Relaxed structures from a DFT study of Ti on Ge's site in Ge (Fd-3m)

They can include metastable forms and reference structures, such as a clean host or a free molecule. Learned potentials proposed many of the starting structures, and made any amorphous part.

A periodic cell (Ge53Ti), relaxed in r2SCAN with forces of up to 0.11 eV/Å left:
54
Lattice="8.5147 -8.5147 0 8.5147 0 8.5147 0 -8.5147 8.5147" pbc="T T T"
Ti 8.054 -8.974 1.978
Ge 7.908 -6.416 2.024
Ge 2.096 -0.606 2.02
Ge 4.997 -3.516 2.118
Ge 3.563 -4.949 3.511
Ge 9.304 -10.688 3.561
Ge 6.343 -7.718 3.565
Ge 10.657 -6.372 4.935
Ge 7.8 -9.228 4.973
Ge 4.907 -6.334 5.035
Ge 2.178 -3.604 5.034
Ge 7.838 -3.485 4.982
Ge 5.03 -0.674 4.981
Ge 9.257 -13.54 6.424
Ge 6.366 -10.661 6.368
Ge 12.102 -10.613 6.381
Ge 3.488 -7.769 6.42
Ge 9.246 -7.784 6.37
Ge 6.415 -4.927 6.383
Ge 7.829 -12.06 7.764
Ge 4.967 -9.199 7.763
Ge 10.653 -9.218 7.792
Ge 7.812 -6.376 7.79
Ge 13.525 -6.364 7.775
Ge 4.91 -3.602 7.817
Ge 10.665 -3.507 7.773
Ge 1.856 -6.661 7.945
Ge 8.159 -0.359 7.902
Ge 14.968 -10.578 9.031
Ge 11.945 -13.598 9.135
Ge 6.421 -13.472 9.221
Ge 3.555 -10.609 9.219
Ge 9.228 -10.64 9.21
Ge 6.389 -7.8 9.208
Ge 12.09 -7.777 9.194
Ge 9.253 -4.941 9.193
Ge 10.645 -12.093 10.588
Ge 7.818 -9.209 10.617
Ge 13.495 -9.224 10.608
Ge 4.934 -6.386 10.588
Ge 10.652 -6.378 10.617
Ge 7.803 -3.536 10.604
Ge 14.882 -13.479 12.008
Ge 12.068 -10.661 12.01
Ge 9.237 -7.792 12.047
Ge 12.072 -16.335 12.057
Ge 9.21 -13.469 12.057
Ge 6.412 -10.617 12.066
Ge 13.475 -12.071 13.436
Ge 10.69 -9.209 13.43
Ge 7.82 -6.339 13.431
Ge 15.002 -16.292 14.926
Ge 12.07 -13.477 14.895
Ge 9.253 -10.544 14.927

A periodic cell (Ge53Ti, charge +2), relaxed in r2SCAN with forces of up to 0.26 eV/Å left:
54
Lattice="8.5147 -8.5147 0 8.5147 0 8.5147 0 -8.5147 8.5147" pbc="T T T"
Ti 7.962 -9.068 1.94
Ge 7.917 -6.415 2.026
Ge 2.098 -0.602 2.029
Ge 4.994 -3.522 2.15
Ge 3.558 -4.956 3.518
Ge 9.337 -10.677 3.555
Ge 6.356 -7.684 3.555
Ge 10.658 -6.372 4.946
Ge 7.808 -9.218 4.956
Ge 4.898 -6.336 5.047
Ge 2.18 -3.614 5.047
Ge 7.82 -3.495 5.008
Ge 5.02 -0.693 5.007
Ge 9.255 -13.538 6.421
Ge 6.381 -10.646 6.355
Ge 12.09 -10.622 6.383
Ge 3.488 -7.773 6.421
Ge 9.248 -7.781 6.358
Ge 6.406 -4.941 6.383
Ge 7.826 -12.054 7.773
Ge 4.973 -9.202 7.774
Ge 10.65 -9.213 7.8
Ge 7.815 -6.38 7.801
Ge 13.519 -6.354 7.79
Ge 4.884 -3.631 7.814
Ge 10.675 -3.511 7.791
Ge 8.197 -0.319 7.926
Ge 1.839 -6.674 7.97
Ge 14.949 -10.595 8.965
Ge 11.93 -13.611 9.14
Ge 6.413 -13.463 9.203
Ge 3.567 -10.618 9.205
Ge 9.233 -10.641 9.199
Ge 6.386 -7.796 9.199
Ge 12.095 -7.773 9.18
Ge 9.255 -4.934 9.18
Ge 10.649 -12.087 10.611
Ge 7.824 -9.204 10.631
Ge 13.511 -9.225 10.618
Ge 4.939 -6.38 10.61
Ge 10.656 -6.373 10.627
Ge 7.801 -3.521 10.616
Ge 12.08 -16.336 12.048
Ge 9.211 -13.465 12.048
Ge 14.882 -13.466 11.998
Ge 12.078 -10.658 11.998
Ge 9.243 -7.785 12.038
Ge 6.416 -10.614 12.054
Ge 10.698 -9.206 13.446
Ge 7.824 -6.33 13.446
Ge 13.491 -12.052 13.452
Ge 14.99 -16.283 14.896
Ge 12.075 -13.469 14.854
Ge 9.262 -10.555 14.898

A periodic cell (Ge53Ti, charge -2, net moment 2 μB), relaxed in r2SCAN with forces of up to 0.25 eV/Å left:
54
Lattice="8.5147 -8.5147 0 8.5147 0 8.5147 0 -8.5147 8.5147" pbc="T T T"
Ge 7.966 -6.419 1.934
Ti 8.026 -9.024 1.975
Ge 2.098 -0.579 1.95
Ge 4.987 -3.537 2.13
Ge 9.358 -10.663 3.58
Ge 6.385 -7.661 3.558
Ge 3.564 -4.963 3.561
Ge 10.663 -6.367 4.907
Ge 7.85 -9.188 4.956
Ge 4.899 -6.398 5.046
Ge 2.139 -3.622 5.049
Ge 7.825 -3.521 4.986
Ge 4.999 -0.687 4.988
Ge 6.401 -10.618 6.338
Ge 12.089 -10.646 6.4
Ge 9.261 -7.761 6.38
Ge 6.377 -4.944 6.397
Ge 9.251 -13.578 6.479
Ge 3.437 -7.773 6.482
Ge 10.677 -3.504 7.75
Ge 7.811 -12.05 7.751
Ge 4.965 -9.214 7.755
Ge 10.662 -9.206 7.799
Ge 7.815 -6.365 7.803
Ge 13.53 -6.349 7.751
Ge 4.916 -3.599 7.857
Ge 8.178 -0.344 7.865
Ge 1.716 -6.775 8.076
Ge 14.974 -10.562 9.016
Ge 11.914 -13.621 9.112
Ge 6.417 -13.461 9.227
Ge 3.57 -10.627 9.23
Ge 9.232 -10.646 9.215
Ge 6.374 -7.796 9.217
Ge 12.106 -7.76 9.195
Ge 9.263 -4.92 9.197
Ge 10.662 -12.096 10.602
Ge 7.82 -9.205 10.628
Ge 13.528 -9.193 10.583
Ge 4.923 -6.365 10.602
Ge 10.659 -6.367 10.622
Ge 7.833 -3.496 10.588
Ge 12.067 -16.36 12.041
Ge 9.188 -13.476 12.04
Ge 14.909 -13.452 11.983
Ge 12.088 -10.626 11.984
Ge 6.404 -10.626 12.076
Ge 9.241 -7.784 12.068
Ge 13.499 -12.038 13.414
Ge 10.695 -9.225 13.445
Ge 7.802 -6.327 13.443
Ge 14.984 -16.312 14.909
Ge 12.083 -13.463 14.859
Ge 9.228 -10.568 14.908

A periodic cell (Ge53Ti, charge -4), relaxed in r2SCAN with forces of up to 0.17 eV/Å left:
54
Lattice="8.5147 -8.5147 0 8.5147 0 8.5147 0 -8.5147 8.5147" pbc="T T T"
Ge 7.875 -6.655 1.812
Ge 1.854 -0.649 1.825
Ge 5.052 -3.458 2.209
Ge 9.35 -10.618 3.568
Ge 6.418 -7.671 3.566
Ge 3.613 -4.902 3.625
Ge 7.818 -9.209 4.907
Ge 10.613 -6.417 4.852
Ge 5.04 -6.305 5.051
Ge 2.21 -3.475 5.051
Ge 7.949 -3.502 5.076
Ge 5.022 -0.553 5.085
Ge 6.394 -10.633 6.348
Ge 9.277 -13.475 6.379
Ge 3.55 -7.753 6.377
Ge 9.229 -7.799 6.382
Ge 12.177 -10.619 6.499
Ge 6.402 -4.853 6.506
Ge 7.003 -1.508 6.994
Ge 7.8 -12.066 7.779
Ge 4.957 -9.231 7.778
Ge 10.652 -9.213 7.815
Ge 1.841 -6.67 7.815
Ge 7.81 -6.381 7.815
Ge 13.444 -6.255 7.842
Ge 10.768 -3.593 7.84
Ge 5.086 -3.421 8.085
Ti 0.031 -8.486 8.476
Ge 11.953 -13.594 9.023
Ge 9.231 -10.659 9.244
Ge 6.365 -7.803 9.245
Ge 6.41 -13.444 9.309
Ge 3.575 -10.624 9.305
Ge 12.073 -7.771 9.257
Ge 9.254 -4.964 9.257
Ge 15.418 -10.136 9.565
Ge 10.615 -12.199 10.589
Ge 4.827 -6.417 10.591
Ge 7.803 -9.227 10.665
Ge 13.502 -9.156 10.719
Ge 10.686 -6.344 10.706
Ge 7.869 -3.54 10.721
Ge 11.938 -16.449 11.972
Ge 9.098 -13.609 11.967
Ge 14.836 -13.505 11.978
Ge 12.043 -10.703 11.974
Ge 9.236 -7.791 12.096
Ge 6.445 -10.578 12.236
Ge 13.466 -12.076 13.439
Ge 10.718 -9.239 13.442
Ge 7.794 -6.307 13.443
Ge 12.026 -13.521 14.848
Ge 15.074 -16.1 15.141
Ge 9.43 -10.495 15.122

A periodic cell (Ge53Ti, charge -4, net moment 2 μB), relaxed in r2SCAN with forces of up to 0.21 eV/Å left:
54
Lattice="8.5147 -8.5147 0 8.5147 0 8.5147 0 -8.5147 8.5147" pbc="T T T"
Ge 7.867 -6.598 1.876
Ge 1.917 -0.656 1.879
Ge 5.031 -3.484 2.185
Ge 9.354 -10.64 3.577
Ge 6.395 -7.671 3.58
Ge 3.595 -4.921 3.607
Ge 7.815 -9.216 4.9
Ge 10.62 -6.41 4.859
Ge 5.014 -6.32 5.04
Ge 2.193 -3.503 5.037
Ge 7.916 -3.542 5.021
Ge 4.974 -0.592 5.025
Ge 9.287 -13.493 6.396
Ge 6.399 -10.627 6.354
Ge 9.228 -7.802 6.371
Ge 3.534 -7.743 6.395
Ge 12.155 -10.652 6.465
Ge 6.373 -4.872 6.47
Ge 6.956 -1.556 7.273
Ge 7.802 -12.073 7.772
Ge 4.952 -9.227 7.773
Ge 10.657 -9.223 7.792
Ge 7.805 -6.373 7.79
Ge 13.483 -6.303 7.816
Ge 10.724 -3.551 7.81
Ge 1.867 -6.647 7.858
Ge 5.094 -3.414 8.027
Ti 8.617 -16.93 8.625
Ge 11.98 -13.565 9.026
Ge 9.231 -10.658 9.23
Ge 6.369 -7.798 9.228
Ge 12.082 -7.786 9.235
Ge 9.24 -4.947 9.233
Ge 6.408 -13.456 9.294
Ge 3.57 -10.628 9.292
Ge 15.571 -9.97 9.79
Ge 10.637 -12.172 10.582
Ge 4.855 -6.394 10.583
Ge 7.806 -9.222 10.651
Ge 13.492 -9.157 10.726
Ge 10.681 -6.345 10.656
Ge 7.864 -3.538 10.721
Ge 11.966 -16.421 11.96
Ge 9.125 -13.578 11.959
Ge 14.858 -13.502 11.995
Ge 12.045 -10.687 11.994
Ge 9.247 -7.783 12.07
Ge 6.432 -10.594 12.194
Ge 13.476 -12.07 13.444
Ge 10.705 -9.226 13.447
Ge 7.805 -6.324 13.449
Ge 12.037 -13.511 14.854
Ge 15.005 -16.216 15.017
Ge 9.326 -10.546 15.01

A periodic cell (Ge53Ti, charge -3, net moment 1 μB), relaxed in r2SCAN with forces of up to 0.13 eV/Å left:
54
Lattice="8.5147 -8.5147 0 8.5147 0 8.5147 0 -8.5147 8.5147" pbc="T T T"
Ti 7.97 -9.06 1.942
Ge 8.026 -6.463 1.894
Ge 2.033 -0.545 1.943
Ge 4.991 -3.532 2.112
Ge 6.378 -7.665 3.516
Ge 9.355 -10.685 3.564
Ge 3.583 -4.965 3.556
Ge 7.86 -9.201 4.927
Ge 10.669 -6.36 4.903
Ge 4.933 -6.395 5.036
Ge 2.158 -3.614 5.042
Ge 7.844 -3.517 4.979
Ge 5.002 -0.67 4.982
Ge 6.404 -10.61 6.329
Ge 12.107 -10.636 6.405
Ge 9.26 -7.768 6.361
Ge 6.395 -4.929 6.401
Ge 9.244 -13.573 6.455
Ge 3.444 -7.773 6.457
Ge 7.806 -12.053 7.745
Ge 13.53 -6.347 7.748
Ge 10.675 -3.505 7.747
Ge 4.956 -9.217 7.751
Ge 10.664 -9.199 7.794
Ge 7.827 -6.367 7.797
Ge 4.97 -3.549 7.871
Ge 1.708 -6.772 8.031
Ge 15.022 -10.505 9.036
Ge 11.931 -13.604 9.073
Ge 6.431 -13.477 9.237
Ge 3.546 -10.614 9.243
Ge 9.236 -10.65 9.209
Ge 6.373 -7.793 9.209
Ge 12.101 -7.753 9.198
Ge 9.267 -4.923 9.207
Ge 10.672 -12.105 10.591
Ge 7.824 -9.204 10.623
Ge 13.487 -9.177 10.577
Ge 4.914 -6.359 10.589
Ge 10.665 -6.362 10.62
Ge 7.849 -3.523 10.588
Ge 12.056 -16.362 12.026
Ge 9.187 -13.485 12.024
Ge 14.907 -13.458 11.973
Ge 12.084 -10.632 11.977
Ge 6.405 -10.625 12.076
Ge 9.245 -7.784 12.07
Ge 13.503 -12.037 13.405
Ge 10.692 -9.241 13.441
Ge 7.787 -6.335 13.437
Ge 14.994 -16.313 14.927
Ge 12.088 -13.456 14.862
Ge 9.227 -10.556 14.926
Ge 8.28 -8.758 16.37

A periodic cell (Ge53Ti, charge -3, net moment 3 μB), relaxed in r2SCAN with forces of up to 0.16 eV/Å left:
54
Lattice="8.5147 -8.5147 0 8.5147 0 8.5147 0 -8.5147 8.5147" pbc="T T T"
Ge 7.994 -6.444 1.866
Ge 2.063 -0.572 1.918
Ti 7.912 -9.109 2.033
Ge 4.979 -3.538 2.132
Ge 9.408 -10.649 3.572
Ge 6.408 -7.602 3.552
Ge 3.556 -4.961 3.573
Ge 7.848 -9.182 4.931
Ge 10.661 -6.37 4.903
Ge 7.836 -3.525 4.984
Ge 4.992 -0.682 4.986
Ge 4.899 -6.399 5.051
Ge 2.121 -3.626 5.062
Ge 6.413 -10.606 6.333
Ge 12.087 -10.649 6.405
Ge 9.257 -7.774 6.373
Ge 6.382 -4.946 6.399
Ge 9.241 -13.593 6.494
Ge 3.43 -7.772 6.492
Ge 13.526 -6.346 7.744
Ge 10.68 -3.507 7.745
Ge 7.8 -12.055 7.756
Ge 4.961 -9.222 7.757
Ge 10.666 -9.2 7.806
Ge 7.826 -6.368 7.804
Ge 4.919 -3.601 7.859
Ge 8.205 -0.312 7.896
Ge 1.702 -6.786 8.096
Ge 14.982 -10.555 8.974
Ge 11.915 -13.624 9.119
Ge 6.41 -13.47 9.239
Ge 9.237 -10.653 9.215
Ge 3.558 -10.626 9.242
Ge 6.373 -7.795 9.216
Ge 12.115 -7.758 9.205
Ge 9.266 -4.917 9.207
Ge 10.67 -12.095 10.616
Ge 7.821 -9.21 10.629
Ge 13.56 -9.178 10.577
Ge 4.925 -6.364 10.613
Ge 10.661 -6.368 10.619
Ge 7.843 -3.471 10.579
Ge 12.049 -16.372 12.027
Ge 9.178 -13.495 12.023
Ge 14.927 -13.439 11.973
Ge 12.107 -10.606 11.973
Ge 6.401 -10.63 12.083
Ge 9.242 -7.785 12.072
Ge 13.511 -12.028 13.407
Ge 10.699 -9.23 13.447
Ge 7.793 -6.329 13.444
Ge 12.088 -13.456 14.845
Ge 14.986 -16.32 14.92
Ge 9.225 -10.559 14.921

A periodic cell (Ge53Ti, charge -1, net moment 1 μB), relaxed in r2SCAN with forces of up to 0.22 eV/Å left:
54
Lattice="8.5147 -8.5147 0 8.5147 0 8.5147 0 -8.5147 8.5147" pbc="T T T"
Ti 8.011 -9.017 2.041
Ge 7.905 -6.439 1.988
Ge 2.078 -0.606 1.979
Ge 4.987 -3.528 2.126
Ge 3.558 -4.954 3.539
Ge 9.336 -10.712 3.566
Ge 6.317 -7.686 3.576
Ge 10.653 -6.379 4.897
Ge 7.805 -9.222 4.951
Ge 7.832 -3.5 4.981
Ge 5.017 -0.684 4.98
Ge 4.9 -6.339 5.065
Ge 2.17 -3.609 5.061
Ge 6.375 -10.657 6.345
Ge 9.239 -13.569 6.428
Ge 12.113 -10.63 6.401
Ge 3.461 -7.794 6.422
Ge 9.248 -7.782 6.357
Ge 6.398 -4.914 6.404
Ge 13.521 -6.359 7.742
Ge 10.671 -3.516 7.742
Ge 7.814 -12.072 7.754
Ge 4.958 -9.219 7.751
Ge 10.658 -9.213 7.787
Ge 7.814 -6.374 7.785
Ge 4.931 -3.58 7.868
Ge 1.784 -6.738 7.968
Ge 15.02 -10.525 8.997
Ge 11.925 -13.62 9.092
Ge 6.403 -13.477 9.22
Ge 9.229 -10.651 9.196
Ge 3.551 -10.629 9.217
Ge 6.377 -7.803 9.196
Ge 12.101 -7.769 9.186
Ge 9.26 -4.933 9.185
Ge 10.649 -12.112 10.572
Ge 7.818 -9.212 10.606
Ge 13.51 -9.202 10.599
Ge 4.919 -6.382 10.574
Ge 10.659 -6.372 10.612
Ge 7.822 -3.521 10.589
Ge 12.07 -16.356 12.032
Ge 9.191 -13.476 12.033
Ge 14.887 -13.474 11.97
Ge 12.072 -10.66 11.97
Ge 9.238 -7.792 12.043
Ge 6.41 -10.621 12.065
Ge 13.482 -12.064 13.403
Ge 10.688 -9.237 13.414
Ge 7.797 -6.341 13.415
Ge 15.001 -16.306 14.919
Ge 12.069 -13.479 14.852
Ge 9.242 -10.548 14.922
Ge 8.244 -8.792 16.409

A periodic cell (Ge53Ti, charge +1, net moment 1 μB), relaxed in r2SCAN with forces of up to 0.28 eV/Å left:
54
Lattice="8.5147 -8.5147 0 8.5147 0 8.5147 0 -8.5147 8.5147" pbc="T T T"
Ti 7.971 -9.059 1.976
Ge 7.917 -6.42 2.005
Ge 2.095 -0.599 2.003
Ge 4.995 -3.522 2.13
Ge 9.331 -10.682 3.547
Ge 6.349 -7.693 3.549
Ge 3.559 -4.954 3.508
Ge 10.66 -6.373 4.928
Ge 7.804 -9.224 4.959
Ge 4.897 -6.337 5.041
Ge 2.178 -3.614 5.04
Ge 7.824 -3.493 4.987
Ge 5.022 -0.693 4.986
Ge 9.25 -13.548 6.415
Ge 6.373 -10.655 6.35
Ge 12.094 -10.62 6.377
Ge 3.48 -7.778 6.414
Ge 9.248 -7.783 6.353
Ge 6.41 -4.938 6.374
Ge 7.827 -12.058 7.758
Ge 4.969 -9.204 7.758
Ge 10.651 -9.214 7.791
Ge 7.814 -6.381 7.79
Ge 13.518 -6.362 7.768
Ge 4.891 -3.626 7.808
Ge 10.669 -3.516 7.768
Ge 8.178 -0.34 7.915
Ge 1.833 -6.682 7.97
Ge 14.956 -10.591 8.969
Ge 11.934 -13.61 9.133
Ge 6.414 -13.469 9.194
Ge 3.56 -10.618 9.194
Ge 9.233 -10.645 9.196
Ge 6.382 -7.798 9.196
Ge 12.094 -7.775 9.182
Ge 9.254 -4.938 9.18
Ge 10.648 -12.093 10.595
Ge 7.822 -9.208 10.612
Ge 13.502 -9.229 10.605
Ge 4.936 -6.383 10.596
Ge 10.652 -6.377 10.618
Ge 7.8 -3.529 10.602
Ge 12.075 -16.341 12.043
Ge 9.209 -13.471 12.043
Ge 14.882 -13.473 11.996
Ge 12.071 -10.66 11.997
Ge 6.415 -10.616 12.049
Ge 9.237 -7.792 12.037
Ge 13.482 -12.061 13.434
Ge 10.688 -9.214 13.432
Ge 7.816 -6.341 13.432
Ge 14.993 -16.296 14.905
Ge 12.073 -13.474 14.861
Ge 9.251 -10.554 14.908

A periodic cell (Ge53Ti, charge +1, net moment 1 μB), relaxed in r2SCAN with forces of up to 0.18 eV/Å left:
54
Lattice="8.5147 -8.5147 0 8.5147 0 8.5147 0 -8.5147 8.5147" pbc="T T T"
Ge 7.86 -6.468 1.971
Ge 2.04 -0.65 1.972
Ge 4.928 -3.582 2.102
Ge 9.265 -10.637 3.508
Ge 6.387 -7.753 3.508
Ge 3.511 -4.997 3.518
Ge 7.8 -9.223 4.892
Ge 10.649 -6.376 4.935
Ge 4.887 -6.415 4.979
Ge 2.095 -3.622 4.979
Ge 7.734 -3.491 4.996
Ge 5.022 -0.774 4.995
Ge 12.035 -10.679 6.348
Ge 6.384 -10.639 6.303
Ge 9.205 -7.817 6.329
Ge 9.187 -13.615 6.387
Ge 3.409 -7.833 6.385
Ge 6.343 -4.989 6.351
Ge 7.777 -12.097 7.726
Ge 4.923 -9.248 7.726
Ge 13.485 -6.399 7.716
Ge 10.629 -3.545 7.717
Ge 10.639 -9.226 7.757
Ge 7.795 -6.388 7.76
Ge 5.047 -3.46 7.789
Ge 8.083 -0.431 7.823
Ge 1.588 -6.923 7.955
Ge 11.984 -13.553 8.892
Ge 9.196 -10.675 9.138
Ge 15.057 -10.482 9.1
Ge 6.345 -7.831 9.141
Ge 6.374 -13.499 9.163
Ge 3.523 -10.651 9.162
Ge 12.071 -7.801 9.156
Ge 9.222 -4.954 9.156
Ti 10.516 -15.023 10.489
Ge 10.662 -12.075 10.559
Ge 7.794 -9.231 10.569
Ge 13.536 -9.193 10.56
Ge 4.947 -6.363 10.563
Ge 10.63 -6.394 10.571
Ge 7.828 -3.489 10.558
Ge 14.899 -13.44 11.94
Ge 12.1 -10.639 11.939
Ge 12.119 -16.408 12.038
Ge 9.134 -13.418 12.036
Ge 6.372 -10.654 11.975
Ge 9.21 -7.815 11.986
Ge 13.49 -12.049 13.388
Ge 10.645 -9.262 13.371
Ge 7.762 -6.379 13.37
Ge 12.09 -13.454 14.828
Ge 14.95 -16.327 14.851
Ge 9.217 -10.596 14.85

A periodic cell (Ge53Ti, charge -1, net moment 1 μB), relaxed in r2SCAN with forces of up to 0.15 eV/Å left:
54
Lattice="8.5147 -8.5147 0 8.5147 0 8.5147 0 -8.5147 8.5147" pbc="T T T"
Ge 7.867 -6.508 1.988
Ge 2.018 -0.662 1.981
Ge 4.929 -3.602 2.133
Ge 9.263 -10.665 3.526
Ge 6.38 -7.782 3.529
Ge 3.512 -5.019 3.565
Ge 7.795 -9.253 4.904
Ge 4.894 -6.451 4.999
Ge 10.64 -6.408 4.966
Ge 2.08 -3.635 4.997
Ge 7.738 -3.523 5.061
Ge 5.012 -0.792 5.061
Ge 6.378 -10.661 6.348
Ge 9.199 -13.622 6.437
Ge 12.036 -10.728 6.408
Ge 3.417 -7.843 6.434
Ge 9.196 -7.849 6.367
Ge 6.317 -5.012 6.41
Ge 7.77 -12.12 7.75
Ge 4.917 -9.273 7.751
Ge 10.631 -9.261 7.792
Ge 7.784 -6.418 7.796
Ge 13.488 -6.415 7.758
Ge 10.631 -3.565 7.76
Ge 1.623 -6.902 7.945
Ge 4.988 -3.545 7.876
Ge 8.122 -0.414 7.93
Ge 11.931 -13.628 9.006
Ge 15.032 -10.529 9.101
Ge 6.38 -13.522 9.226
Ge 3.52 -10.671 9.225
Ge 9.183 -10.7 9.192
Ge 6.34 -7.863 9.193
Ge 12.069 -7.83 9.202
Ge 9.215 -4.981 9.205
Ti 10.456 -15.104 10.584
Ge 10.629 -12.104 10.598
Ge 7.783 -9.261 10.619
Ge 13.534 -9.242 10.584
Ge 4.939 -6.42 10.605
Ge 10.624 -6.425 10.612
Ge 7.802 -3.515 10.583
Ge 14.894 -13.482 11.979
Ge 12.079 -10.666 11.977
Ge 12.131 -16.446 12.094
Ge 9.119 -13.426 12.093
Ge 6.363 -10.684 12.05
Ge 9.205 -7.842 12.051
Ge 13.483 -12.076 13.41
Ge 10.649 -9.291 13.422
Ge 7.758 -6.396 13.421
Ge 14.968 -16.358 14.927
Ge 12.077 -13.485 14.866
Ge 9.204 -10.599 14.929

A periodic cell (Ge53Ti, charge -2, net moment 2 μB), relaxed in r2SCAN with forces of up to 0.26 eV/Å left:
54
Lattice="8.5147 -8.5147 0 8.5147 0 8.5147 0 -8.5147 8.5147" pbc="T T T"
Ge 1.963 -0.651 1.92
Ge 7.854 -6.43 2.003
Ge 4.911 -3.539 2.104
Ge 9.257 -10.613 3.509
Ge 6.377 -7.72 3.522
Ge 3.507 -4.96 3.555
Ge 7.78 -9.209 4.895
Ge 10.565 -6.355 4.938
Ge 4.888 -6.403 4.987
Ge 2.066 -3.567 4.977
Ge 7.713 -3.422 5.04
Ge 4.973 -0.662 5.025
Ge 6.36 -10.632 6.33
Ge 9.198 -13.555 6.398
Ge 12.039 -10.653 6.382
Ge 3.412 -7.786 6.418
Ge 9.185 -7.814 6.366
Ge 6.314 -4.948 6.393
Ge 7.761 -12.08 7.744
Ge 4.897 -9.24 7.734
Ge 13.478 -6.376 7.749
Ge 10.623 -3.549 7.728
Ge 10.616 -9.225 7.792
Ge 7.767 -6.378 7.779
Ge 1.65 -6.795 7.896
Ge 4.982 -3.48 7.859
Ge 8.16 -0.353 7.975
Ge 11.95 -13.559 8.99
Ge 15.033 -10.478 9.095
Ge 6.358 -13.473 9.23
Ge 9.177 -10.669 9.199
Ge 3.487 -10.642 9.205
Ge 6.331 -7.833 9.17
Ge 12.054 -7.784 9.198
Ge 9.203 -4.945 9.195
Ti 10.428 -15.029 10.514
Ge 4.918 -6.383 10.549
Ge 10.605 -12.09 10.601
Ge 7.769 -9.22 10.608
Ge 13.523 -9.193 10.582
Ge 10.613 -6.378 10.616
Ge 7.786 -3.479 10.582
Ge 12.057 -16.434 12.019
Ge 14.863 -13.462 11.956
Ge 6.308 -10.599 12.048
Ge 12.052 -10.63 11.967
Ge 9.186 -7.795 12.048
Ge 9.084 -13.377 12.141
Ge 13.458 -12.054 13.396
Ge 10.632 -9.246 13.423
Ge 7.733 -6.349 13.421
Ge 12.051 -13.482 14.834
Ge 14.978 -16.33 14.953
Ge 9.185 -10.544 14.952

A periodic cell (Ge127Ti), relaxed in r2SCAN:
128
Lattice="11.353 -11.353 0 11.353 0 11.353 0 -11.353 11.353" pbc="T T T"
Ti 10.84 -11.863 1.979
Ge 10.765 -9.309 1.999
Ge 2.043 -0.585 1.993
Ge 7.832 -6.387 2.128
Ge 4.965 -3.519 2.127
Ge 6.382 -7.792 3.527
Ge 3.559 -4.968 3.526
Ge 12.119 -13.529 3.584
Ge 9.175 -10.582 3.588
Ge 13.481 -9.225 4.946
Ge 10.621 -12.082 5
Ge 7.753 -9.169 5.03
Ge 4.969 -6.382 4.971
Ge 10.656 -6.376 4.962
Ge 2.181 -3.597 5.028
Ge 7.816 -3.537 4.978
Ge 4.976 -0.696 4.961
Ge 12.054 -16.341 6.405
Ge 9.195 -13.509 6.4
Ge 14.923 -13.46 6.401
Ge 6.364 -10.65 6.405
Ge 12.07 -10.637 6.381
Ge 3.547 -7.804 6.382
Ge 9.245 -7.782 6.402
Ge 6.392 -4.96 6.389
Ge 10.644 -14.91 7.809
Ge 7.796 -12.061 7.809
Ge 13.478 -12.062 7.81
Ge 4.943 -9.227 7.821
Ge 10.644 -9.228 7.809
Ge 16.323 -9.216 7.805
Ge 2.125 -6.41 7.822
Ge 7.799 -6.378 7.819
Ge 13.489 -6.383 7.804
Ge 4.973 -3.552 7.819
Ge 10.665 -3.495 7.834
Ge 7.855 -0.688 7.832
Ge 9.222 -16.332 9.231
Ge 14.899 -16.329 9.226
Ge 6.374 -13.483 9.23
Ge 12.061 -13.486 9.227
Ge 17.751 -13.458 9.219
Ge 9.219 -10.643 9.227
Ge 14.904 -10.637 9.227
Ge 6.375 -7.806 9.226
Ge 12.068 -7.801 9.227
Ge 9.248 -4.953 9.219
Ge 12.125 -19.216 9.271
Ge 3.492 -10.579 9.268
Ge 10.668 -17.758 10.616
Ge 7.802 -14.904 10.637
Ge 13.477 -14.911 10.642
Ge 10.639 -12.065 10.639
Ge 16.321 -12.06 10.644
Ge 4.947 -12.037 10.614
Ge 7.793 -9.228 10.641
Ge 13.484 -9.221 10.643
Ge 19.187 -9.218 10.636
Ge 10.644 -6.384 10.644
Ge 16.328 -6.378 10.64
Ge 7.771 -3.581 10.626
Ge 13.488 -3.521 10.637
Ge 4.92 -6.431 10.655
Ge 1.861 -9.496 10.807
Ge 10.946 -0.408 10.765
Ge 14.79 -19.265 11.983
Ge 20.599 -13.459 11.962
Ge 9.264 -19.176 12.068
Ge 6.388 -16.317 12.071
Ge 12.057 -16.334 12.065
Ge 17.71 -16.347 12.065
Ge 9.219 -13.486 12.062
Ge 14.898 -13.485 12.058
Ge 3.53 -13.441 12.067
Ge 6.37 -10.648 12.065
Ge 12.06 -10.644 12.06
Ge 17.757 -10.638 12.054
Ge 9.219 -7.807 12.058
Ge 14.907 -7.799 12.06
Ge 12.068 -4.95 12.054
Ge 13.482 -17.778 13.451
Ge 10.642 -14.903 13.473
Ge 16.302 -14.918 13.474
Ge 7.801 -12.063 13.473
Ge 13.481 -12.065 13.474
Ge 19.137 -12.086 13.494
Ge 4.926 -9.222 13.451
Ge 10.641 -9.224 13.474
Ge 16.323 -9.231 13.472
Ge 7.786 -6.403 13.472
Ge 13.475 -6.382 13.473
Ge 10.618 -3.569 13.492
Ge 14.873 -22.022 14.875
Ge 12.037 -19.186 14.877
Ge 17.714 -19.181 14.89
Ge 9.228 -16.311 14.912
Ge 14.877 -16.345 14.89
Ge 20.549 -16.339 14.906
Ge 6.394 -13.477 14.912
Ge 12.058 -13.482 14.896
Ge 17.719 -13.507 14.908
Ge 9.222 -10.646 14.896
Ge 14.898 -10.641 14.895
Ge 12.064 -7.806 14.896
Ge 16.312 -17.746 16.306
Ge 13.48 -14.902 16.308
Ge 19.14 -14.918 16.319
Ge 10.65 -12.055 16.314
Ge 16.318 -12.057 16.311
Ge 7.803 -9.224 16.308
Ge 13.477 -9.228 16.318
Ge 10.647 -6.387 16.311
Ge 14.895 -19.164 17.734
Ge 20.576 -19.159 17.73
Ge 17.724 -16.335 17.742
Ge 9.237 -13.468 17.748
Ge 14.9 -13.483 17.729
Ge 17.755 -21.99 17.759
Ge 12.069 -16.303 17.759
Ge 12.062 -10.644 17.75
Ge 19.158 -17.74 19.149
Ge 16.318 -14.9 19.149
Ge 13.518 -12.045 19.155
Ge 10.66 -9.189 19.156
Ge 20.659 -21.985 20.62
Ge 17.747 -19.158 20.583
Ge 14.901 -16.312 20.583
Ge 12.078 -13.4 20.621
